Computed properties of SrSi4O9 (P-6c2)

This crystal was derived from BaSi4O9 (P-6c2) by replacing Ba by Sr.

The geometry is from r2SCAN (VASP, 520 eV cutoff) under symmetry constraints. Single-point runs followed with G0W0@PBEsol (VASP). Values from PBEsol (VASP) follow a separate relaxation.

Computing times, on virtual CPUs of a shared Intel Xeon server
Method | k-points | One run
r2SCAN (VASP) | 4×4×2 | 3.7 min on 2 CPUs
PBEsol (VASP) | 4×4×2 | 3.1 min on 1 CPU
LAK (VASP) | 4×4×2 | 8.7 min on 1 CPU
TM (VASP) | 4×4×2 | 4.2 min on 2 CPUs
M05-2X (VASP) | 2×2×1 | 3.1 min on 6 CPUs
HSE06 (VASP) | 2×2×1 | 1.9 min on 6 CPUs
G0W0@PBEsol (VASP) | 2×2×1 | 5.6 min on 16 CPUs
evGW@r2SCAN (VASP) | 2×2×1 | 7.7 min on 16 CPUs
One run is the wall time to compute the 28-atom cell from scratch, at fixed geometry with those k-points, plus any analysis of its bands, orbitals and charges, which differs between methods.

The G0W0@PBEsol gap is rough, as its basis and k-mesh aren't fully converged.

data_SrSi4O9
_symmetry_space_group_name_H-M 'P-6c2'
_symmetry_Int_Tables_number 188
_cell_length_a 6.4
_cell_length_b 6.4
_cell_length_c 9.415
_cell_angle_alpha 90
_cell_angle_beta 90
_cell_angle_gamma 120
loop_
_atom_site_label
_atom_site_fract_x
_atom_site_fract_y
_atom_site_fract_z
O1 0.0657 0.5938 0.25
O2 0.2356 0.0121 0.1061
Si1 0 0 0
Si2 0.1145 0.3649 0.25
Sr1 0.6667 0.3333 0

Sr has 6 O at 2.68 Å.

At 0 K, PBEsol finds no imaginary vibration at the zone centre.

Property | r2SCAN | G0W0@PBEsol | PBEsol
Band gap (eV) | 5.11 | 6.93 | 4.47
Formation energy (eV/atom) | −3.115 | n/a | −2.950
Volume per atom (Å³) | 11.93 | n/a | 11.97
Mean static permittivity | n/a | n/a | 9.4
Bulk modulus (GPa) | 146 | n/a | 139
Harmonic-mean electron mass (m_e) | 0.530 | n/a | 0.491

In r2SCAN the gap is indirect; the valence edge is mainly O p. evGW@r2SCAN tends to overestimate gaps. The self-consistent evGW@r2SCAN in the program VASP gives a band gap of 7.74 eV. M05-2X typically makes a semiconductor's gap 2.1 eV too wide. The hybrid M05-2X in the program VASP disagrees on the band gap, giving 9.33 eV.